Orthorhombic InFeTiO4 from first principles

The starting structure is that of LiCrTiO4 (Imma), with Cr replaced by Fe, and Li replaced by In.

VASP relaxed the atoms and the lattice in PBE+U, with PBE PAW potentials (O, Ti_pv, Fe_pv, In_d), a 520 eV cutoff, Gaussian smearing of 0.05 eV, U = 5.3 eV on Fe d and 5×5×5 k-points along the computed cell's own vectors. r2SCAN was run once at that geometry, with no U, from the same starting spins. The spins are collinear and spin–orbit coupling is left out, so no moment has an orbital part. An atom's moment is the part within a sphere round it, so the atoms' moments needn't add up to the cell's. In a test, such moments on V to Ni lay typically 0.2 to 0.4 μB from measured ordered moments. In a test, a search of spin orders like the one below ended with antiparallel spins for three in four known antiferromagnets, and with parallel ones for seven in eight ferromagnets.

Computing times, on virtual CPUs of a shared Intel Xeon server
Method | k-points | Work | Runs | Total CPU time
PBE+U (VASP) | 5×5×5 | 1 cell of 14 atoms, relaxed | 9 | 18 h
r2SCAN (VASP) | 5×5×5 | 1 cell of 14 atoms, fixed geometry | 1 | 62 min
A total includes any relaxation, mostly from another method's geometry, and further runs for band edges, spin states, other properties or references, whose cells and meshes can differ.

A machine-learned potential finds that the relaxed structure, once disturbed, distorts and gains about 19 meV per atom or more. In a metal, r2SCAN tends to overstate moments. The PBE+U formation energy is against the pure elements, each relaxed by the same method but with no U on Fe. It includes the fitted corrections of Wang et al. (2021) that the Materials Project uses: −0.687 eV for each O and −2.256 eV for each Fe. In a test on known compounds, such values lay typically 0.05 eV per atom from measured enthalpies, and over 0.18 in one case of ten. It doesn't show whether the crystal is stable against other compounds.

Property | Method and value
Net spin moment of the 14-atom cell | PBE+U gives 0.00 μB, r2SCAN gives 0.01 μB
Formation energy | PBE+U gives −2.312 eV/atom
Volume | PBE+U gives 12.58 Å³ per atom

In PBE+U the state given has antiparallel spins that cancel, and no gap or one of under 0.1 eV. Its spins started with sizes of 5 μB on Fe. The crystal was first relaxed from a start with parallel spins, and two other patterns of signs were then tried at that geometry. The lower lay 54 meV per atom of Fe below the first state, so it was relaxed in its turn and is the one given. The first had parallel spins, with a net moment of 7.76 μB for this cell. An order that wasn't tried may lie lower. The relaxation kept the symmetry of the atoms and their starting spins. Any distortions of under 0.02 Å were then averaged out.

The crystal is orthorhombic (Imma). Its 14-atom cell in POSCAR format:
InFeTiO4
1.0
-2.9864 3.3424 4.4114
2.9864 -3.3424 4.4114
2.9864 3.3424 -4.4114
O Ti Fe In
8 2 2 2
Direct
0.2985 0.2497 0.0488
0.7008 0.2497 0.4512
0.2992 0.7503 0.5488
0.7015 0.7503 0.9512
0.7259 0.2468 0.0209
0.7259 0.7049 0.4791
0.2741 0.7532 0.9791
0.2741 0.2951 0.5209
0.5 0.5 0.5
0.5 0 0
0.5 0.5 0
0 0.5 0.5
0.8865 0.1365 0.75
0.1135 0.8635 0.25

Spin moments in μB, in the same order of atoms:
PBE+U: 0.02 −0.02 −0.02 0.02 0.00 0.00 0.00 0.00 0.00 0.00 3.74 −3.74 0.00 0.00
r2SCAN: −0.04 0.04 0.04 −0.04 0.00 0.00 0.00 0.00 0.00 0.00 −3.66 3.66 0.00 0.00